NbWRe (Cmme)

NbWRe was modelled from W2Mo (Fmmm; itself made from W by substitution) by replacing Mo by Re, then making a 2 + 2 superlattice of W and Nb (100) planes.

VASP relaxed the cell in r2SCAN, with PBE PAW potentials (Nb_sv, W_sv, Re), a 450 eV cutoff, Gaussian smearing of 0.1 eV. That geometry also served for TPSS (Quantum ESPRESSO). A copy was also relaxed with PBEsol (VASP) and the machine-learned potential MACE-MPA-0.

Computing times, on virtual CPUs of a shared Intel Xeon server
Method | k-points | One run
r2SCAN (VASP) | 7×5×7 | not given
PBEsol (VASP) | 7×5×7 | not given
TPSS (Quantum ESPRESSO) | 7×5×7 | 8.3 min on 16 CPUs
MACE-MPA-0 | n/a | under 1 s on 1 CPU
One run is the wall time to compute the 12-atom cell from scratch, at fixed geometry with those k-points, plus any analysis of its bands, orbitals and charges, which differs between methods.

The density of states is a broadened average over interpolated bands, and can be 20% or more from the value at the Fermi level itself.

The crystal is orthorhombic (Cmme). Its primitive cell in extended XYZ format, in Å:
12
Lattice="-4.5096 0 0 0 0 -6.3573 -2.2548 -6.7442 0" pbc="T T T"
Re 0 0 -0.024
Re 0 0 -3.178
Re -2.255 0 -1.59
Re -2.255 0 -4.744
Nb -2.255 -2.206 -0.012
Nb -4.51 -2.206 -4.756
Nb -4.51 -4.538 -0.012
Nb -2.255 -4.538 -4.756
W -2.255 -2.215 -3.157
W -4.51 -2.215 -1.611
W -4.51 -4.529 -3.157
W -2.255 -4.529 -1.611

At 0 K, MACE-MPA-0 finds no imaginary vibration in a supercell of 48 atoms.

Property | r2SCAN | PBEsol | MACE-MPA-0 | TPSS
Formation energy (eV/atom) | −0.088 | −0.056 | −0.070 | n/a
Volume per atom (Å³) | 16.11 | 15.82 | 16.31 | n/a
Bulk modulus (GPa) | n/a | n/a | 345 | n/a
Density of states within 0.4 eV of E_F (states/eV per atom) | 0.54 | 0.59 | n/a | 0.59

It has no band gap in r2SCAN, and the states at the Fermi level are mainly Re d, Nb d and W d.